Relaxed structures: Nb4GaC2P

Hydrostatic pressure was applied to Nb4GaC2P. The atoms and the lattice relaxed at each pressure.

Nb4GaC2P (P-6m2), relaxed in PBEsol (VASP):
{"group": "P-6m2", "cell": {"a": 3.201, "c": 12.408}, "sites": [["C", "2h", "1/3", "2/3", 0.2612], ["Ga", "1e", "2/3", "1/3", 0], ["Nb", "2g", 0, 0, 0.1701], ["Nb", "2i", "2/3", "1/3", 0.3595], ["P", "1b", 0, 0, 0.5]]}

Nb4GaC2P (P-6m2), relaxed in optPBE-vdW (VASP):
{"group": "P-6m2", "cell": {"a": 3.253, "c": 12.494}, "sites": [["C", "2h", "1/3", "2/3", 0.2612], ["Ga", "1e", "2/3", "1/3", 0], ["Nb", "2g", 0, 0, 0.1705], ["Nb", "2i", "2/3", "1/3", 0.3594], ["P", "1b", 0, 0, 0.5]]}

Nb4GaC2P (P-6m2), at 1.5 GPa, relaxed in r2SCAN (VASP):
{"group": "P-6m2", "cell": {"a": 3.23, "c": 12.372}, "sites": [["C", "2h", "1/3", "2/3", 0.2609], ["Ga", "1e", "2/3", "1/3", 0], ["Nb", "2g", 0, 0, 0.1697], ["Nb", "2i", "2/3", "1/3", 0.3596], ["P", "1b", 0, 0, 0.5]]}

Nb4GaC2P (P-6m2), at 1.5 GPa, relaxed in PBEsol (VASP):
{"group": "P-6m2", "cell": {"a": 3.193, "c": 12.384}, "sites": [["C", "2h", "1/3", "2/3", 0.261], ["Ga", "1e", "2/3", "1/3", 0], ["Nb", "2g", 0, 0, 0.1696], ["Nb", "2i", "2/3", "1/3", 0.3594], ["P", "1b", 0, 0, 0.5]]}

Nb4GaC2P (P-6m2), at 3 GPa, relaxed in r2SCAN (VASP):
{"group": "P-6m2", "cell": {"a": 3.222, "c": 12.347}, "sites": [["C", "2h", "1/3", "2/3", 0.2606], ["Ga", "1e", "2/3", "1/3", 0], ["Nb", "2g", 0, 0, 0.1692], ["Nb", "2i", "2/3", "1/3", 0.3596], ["P", "1b", 0, 0, 0.5]]}

Nb4GaC2P (P-6m2), at 3 GPa, relaxed in PBEsol (VASP):
{"group": "P-6m2", "cell": {"a": 3.185, "c": 12.359}, "sites": [["C", "2h", "1/3", "2/3", 0.2608], ["Ga", "1e", "2/3", "1/3", 0], ["Nb", "2g", 0, 0, 0.1691], ["Nb", "2i", "2/3", "1/3", 0.3593], ["P", "1b", 0, 0, 0.5]]}

Nb4GaC2P (P-6m2), at 4.5 GPa, relaxed in r2SCAN (VASP):
{"group": "P-6m2", "cell": {"a": 3.214, "c": 12.323}, "sites": [["C", "2h", "1/3", "2/3", 0.2604], ["Ga", "1e", "2/3", "1/3", 0], ["Nb", "2g", 0, 0, 0.1688], ["Nb", "2i", "2/3", "1/3", 0.3595], ["P", "1b", 0, 0, 0.5]]}

Nb4GaC2P (P-6m2), at 4.5 GPa, relaxed in PBEsol (VASP):
{"group": "P-6m2", "cell": {"a": 3.178, "c": 12.335}, "sites": [["C", "2h", "1/3", "2/3", 0.2605], ["Ga", "1e", "2/3", "1/3", 0], ["Nb", "2g", 0, 0, 0.1687], ["Nb", "2i", "2/3", "1/3", 0.3593], ["P", "1b", 0, 0, 0.5]]}

Nb4GaC2P (P-6m2), at 4.5 GPa, relaxed in optPBE-vdW (VASP):
{"group": "P-6m2", "cell": {"a": 3.227, "c": 12.412}, "sites": [["C", "2h", "1/3", "2/3", 0.2605], ["Ga", "1e", "2/3", "1/3", 0], ["Nb", "2g", 0, 0, 0.1689], ["Nb", "2i", "2/3", "1/3", 0.3592], ["P", "1b", 0, 0, 0.5]]}
